Crystal record: ScTaO4 (I41md)

The starting structure is that of AlTaO4 (I4_1md), with Al replaced by Sc.

The geometry is from PBEsol (Quantum ESPRESSO, 80 Ry cutoff) under symmetry constraints. Values from the machine-learned potential MACE-MPA-0 follow a separate relaxation.

Computing times, on virtual CPUs of a shared server
Method | k-points | One run
PBEsol (Quantum ESPRESSO) | 5×5×5 | 2.3 min on 6 CPUs
MACE-MPA-0 | n/a | under 1 s on 1 CPU
One run is the wall time to compute the 12-atom cell from scratch, at fixed geometry with those k-points, plus any analysis of its bands, orbitals and charges, which differs between methods.

The crystal is tetragonal (I41md). Its primitive cell in fractional coordinates:
a, b, c = 5.679, 5.679, 5.679 Å; α, β, γ = 107.65°, 107.65°, 113.18°
O 0.4602 0.7619 0.6982
O 0.9272 0.2343 0.693
O 0.5119 0.3137 0.8018
O 0.9843 0.7913 0.807
O 0.5119 0.7102 0.1982
O 0.9843 0.1772 0.193
O 0.5413 0.2343 0.307
O 0.0637 0.7619 0.3018
Sc 0.2484 0.2484 0
Sc 0.9984 0.4984 0.5
Ta 0.7592 0.7592 0
Ta 0.5092 0.0092 0.5

Sc has 6 O at 2.06 to 2.12 Å; Ta has 6 O at 1.91 to 2.04 Å.

At 0 K, PBEsol in the program GPAW finds no imaginary vibration at the zone centre.

Band gap (eV): PBEsol gives 3.26
Formation energy (eV/atom): PBEsol gives −3.263, MACE-MPA-0 gives −3.345
Volume per atom (Å³): PBEsol gives 11.71, MACE-MPA-0 gives 12.21
Bulk modulus (GPa): MACE-MPA-0 gives 192
Shear modulus (GPa): MACE-MPA-0 gives 87
Highest TO phonon at Γ (cm⁻¹): MACE-MPA-0 gives 801

In PBEsol the gap is indirect; the valence edge is mainly O p; the conduction edge is mainly Ta d and Sc d.